Crystal record: LiAlNi4Se8 (F-43m)

LiAlNi4Se8 was modelled from LiInCo4Se8 (F-43m; itself made from NiCo2S4 by substitution) by replacing In by Al, then replacing Co by Ni.

How was it computed?
Structure relaxed by PBEsol in our DFT code. Relaxed separately: the machine-learned potential SevenNet-l3i5, r2SCAN (our DFT code) and revPBE (GPAW).

Computing times, on virtual CPUs of a shared Intel Xeon (Granite Rapids) server
Method | k-points | One run
PBEsol (our DFT code) | 5×5×5 | 90 s on 1 CPU
revPBE (GPAW) | 5×5×5 | not given
r2SCAN (our DFT code) | 5×5×5 | 51 s on 1 CPU
HSE06 (VASP) | 3×3×3 | not given
SevenNet-l3i5 | n/a | under 1 s on 1 CPU
One run is the wall time to compute the 14-atom cell from scratch, at fixed geometry with those k-points, plus any analysis of its bands, orbitals and charges, which differs between methods.

The density of states is a broadened average over interpolated bands, and can be 20% or more from the value at the Fermi level itself. The properties listed below are for a state with no moment on Ni.

Where are the atoms?
data_LiAlNi4Se8
_symmetry_space_group_name_H-M 'F-43m'
_symmetry_Int_Tables_number 216
_cell_length_a 10.126
_cell_length_b 10.126
_cell_length_c 10.126
_cell_angle_alpha 90
_cell_angle_beta 90
_cell_angle_gamma 90
loop_
_atom_site_label
_atom_site_fract_x
_atom_site_fract_y
_atom_site_fract_z
Li1 0.25 0.25 0.25
Ni1 0.1211 0.1211 0.6211
Se1 0.1111 0.1111 0.3889
Se2 0.1383 0.1383 0.8617
Al1 0 0 0

What is known of its stability?
At 0 K, SevenNet-l3i5 finds no imaginary vibration at the zone centre.

What does the calculation predict?
Property | PBEsol | SevenNet-l3i5 | r2SCAN | revPBE
Formation energy (eV/atom) | −0.421 | −0.396 | −0.483 | −0.342
Volume per atom (Å³) | 18.54 | 19.46 | 19.04 | 19.95
Bulk modulus (GPa) | n/a | 71 | n/a | n/a
Density of states within 0.4 eV of E_F (states/eV per atom) | 0.61 | n/a | 0.64 | 0.68

It has no band gap in PBEsol, and the states at the Fermi level are mainly Se p and Ni d.